Ge6TiTe8 (R-3)

This crystal was built from Ge6SnTe8 (R-3) by replacing Sn by Ti.

How was it computed?
VASP relaxed the cell in r2SCAN+rVV10, with PBE PAW potentials (Ti_sv, Ge_d, Te), a 500 eV cutoff, Gaussian smearing of 0.1 eV. That geometry also served for the hybrid HSE06 (VASP) and the hybrid r2SCAN50 (VASP). A copy was also relaxed with rev-vdW-DF2 (VASP).

Computing times, on virtual CPUs of a shared Intel Xeon server
Method | k-points | One run
r2SCAN+rVV10 (VASP) | 5×5×5 | 6.9 min on 16 CPUs
rev-vdW-DF2 (VASP) | 5×5×5 | 5.2 min on 16 CPUs
MVS (VASP) | 5×5×5 | 28 min on 8 CPUs
r2SCAN50 (VASP) | 3×3×3 | 23 min on 16 CPUs
HSE06 (VASP) | 3×3×3 | 20 min on 16 CPUs
One run is the wall time to compute the 15-atom cell from scratch, at fixed geometry with those k-points, plus any analysis of its bands, orbitals and charges, which differs between methods.

The r2SCAN50 k-mesh misses a band edge, which was reached by a step of 0.09 eV along the r2SCAN+rVV10 bands. Spin-orbit coupling is left out of the properties listed below, though the crystal holds Te. r2SCAN50 is a global hybrid on r2SCAN. r2SCAN50 typically makes a semiconductor's gap 2.2 eV too wide.

Where are the atoms?
Trigonal, R-3 (No. 148, hexagonal axes), with a = 9.628 Å, c = 17.214 Å
Ge 18f (0.0827, 0.4262, 0.0244)
Ti 3a (0, 0, 0)
Te 6c (0, 0, 0.2785), 18f (0.2158, 0.2581, 0.0949)

Ti has 6 Te at 2.83 Å.

What does the calculation predict?
Property | Method and value
Band gap (eV) | r2SCAN+rVV10 gives 0.67, HSE06 gives 1.03, rev-vdW-DF2 gives 0.52, r2SCAN50 gives 2.94
Formation energy (eV/atom) | r2SCAN+rVV10 gives −0.124, rev-vdW-DF2 gives −0.122
Volume per atom (Å³) | r2SCAN+rVV10 gives 30.71, rev-vdW-DF2 gives 30.05
Harmonic-mean electron mass (m_e) | r2SCAN+rVV10 gives 0.676
Harmonic-mean hole mass (m_e) | r2SCAN+rVV10 gives 0.42

In r2SCAN+rVV10 the gap is indirect; the conduction edge is mainly Ti d. Local-orbital LDA in the program GPAW disagrees on the harmonic-mean electron mass, giving 0.417 m_e.